Relaxed structures: CrAu4

In CrAu4, every Cr atom was replaced by Sc, V or Mn. Each began in the structure of CrAu4, and the atoms and the lattice relaxed within its symmetry.

CrAu4 (C2/m), spin-polarized, relaxed in r2SCAN:
{"group": "C2/m", "cell": {"a": 9.187, "b": 4.021, "c": 6.479, "beta": 134.46}, "sites": [["Au", "4i", 0.1027, 0.5, 0.8053], ["Au", "4i", 0.2039, 0, 0.6016], ["Cr", "2a", 0, 0, 0]]}

CrAu4 (C2/m), spin-polarized, relaxed in HSEsol:
{"group": "C2/m", "cell": {"a": 9.045, "b": 4.017, "c": 6.398, "beta": 134.24}, "sites": [["Au", "4i", 0.1022, 0.5, 0.8036], ["Au", "4i", 0.2022, 0, 0.6004], ["Cr", "2a", 0, 0, 0]]}

CrAu4 (C2/m), spin-polarized, relaxed in HSE06:
{"group": "C2/m", "cell": {"a": 9.148, "b": 4.065, "c": 6.466, "beta": 134.15}, "sites": [["Au", "4i", 0.1021, 0.5, 0.8035], ["Au", "4i", 0.2024, 0, 0.6006], ["Cr", "2a", 0, 0, 0]]}

ScAu4 (C2/m), relaxed in PBEsol:
{"group": "C2/m", "cell": {"a": 9.239, "b": 4.026, "c": 6.536, "beta": 134.89}, "sites": [["Au", "4i", 0.1022, 0.5, 0.8049], ["Au", "4i", 0.2021, 0, 0.5998], ["Sc", "2a", 0, 0, 0]]}

VAu4 (C2/m), spin-polarized, relaxed in HSEsol:
{"group": "C2/m", "cell": {"a": 9.119, "b": 3.943, "c": 6.438, "beta": 134.13}, "sites": [["Au", "4i", 0.103, 0.5, 0.8056], ["Au", "4i", 0.2056, 0, 0.6039], ["V", "2a", 0, 0, 0]]}
